Crystal record: Mg2PbS3 (P-3m1)

The starting structure is a calculated one from the Open Quantum Materials Database.

Method
VASP relaxed the cell in r2SCAN, with PBE PAW potentials (Mg, S, Pb_d), a 450 eV cutoff, Gaussian smearing of 0.1 eV. That geometry also served for the hybrid HSE06 (VASP). A copy was also relaxed with PBEsol (GPAW).

Computing times, on virtual CPUs of a shared Intel Xeon server
Method | k-points | One run
r2SCAN (VASP) | 11×11×4 | not given
PBEsol (GPAW) | 11×11×4 | 2.7 min on 2 CPUs
SCAN (VASP) | 11×11×4 | not given
MN15-L (VASP) | 11×11×4 | not given
HSE06 (VASP) | 10×10×4 | not given
B3PW91 (VASP) | 5×5×2 | not given
RPA@r2SCAN (VASP) | n/a | not given
One run is the wall time to compute the 6-atom cell from scratch, at fixed geometry with those k-points, plus any analysis of its bands, orbitals and charges, which differs between methods. HSE06 (VASP) takes its exact exchange from every second k-point along each axis. Semilocal runs correct the energies, forces and stresses of B3PW91 (VASP) for a coarse k-mesh, and a single run's time leaves them out. The RPA's time for a cell covers about twenty starts of its program, on the primitive cell and several k-meshes, which count as one run.

Spin-orbit coupling is left out of the properties listed below, though the crystal holds Pb. The formation energy's elemental references include the S8 molecule.

Structure
The crystal is trigonal (P-3m1). Its primitive cell in POSCAR format:
Mg2PbS3
1.0
3.8273 0 0
-1.9137 3.3145 0
0 0 9.6606
Mg S Pb
2 3 1
Direct
0.3333 0.6667 0.3474
0.6667 0.3333 0.6526
0 0 0.5
0.3333 0.6667 0.7989
0.6667 0.3333 0.2011
0 0 0

Mg has 6 S at 2.62 to 2.66 Å; Pb has 6 S at 2.94 Å.

Properties
Property | Method and value
Band gap (eV) | r2SCAN gives 1.54, HSE06 gives 1.82, PBEsol gives 1.15
Formation energy (eV/atom) | r2SCAN gives −1.288, PBEsol gives −1.137
Volume per atom (Å³) | r2SCAN gives 20.43, PBEsol gives 20.05
Harmonic-mean electron mass (m_e) | r2SCAN gives 0.420, PBEsol gives 0.369
Harmonic-mean hole mass (m_e) | r2SCAN gives 0.42, PBEsol gives 0.40

In r2SCAN the gap is indirect; the valence edge is mainly S p; the conduction edge is mainly Pb p and S p. The hybrid B3PW91 in the program VASP disagrees on the band gap, giving 2.30 eV.

Stability
At 0 K, the machine-learned potential MACE-MPA-0 finds no imaginary vibration in a supercell of 24 atoms. The RPA's numerical error is about 5 meV per atom in a crystal with a clear gap and 15 in one without, or at times three times that, so it doesn't resolve smaller differences. In RPA@r2SCAN (VASP), at the r2SCAN geometry, this crystal's formation energy from the elements is −1.392 eV/atom.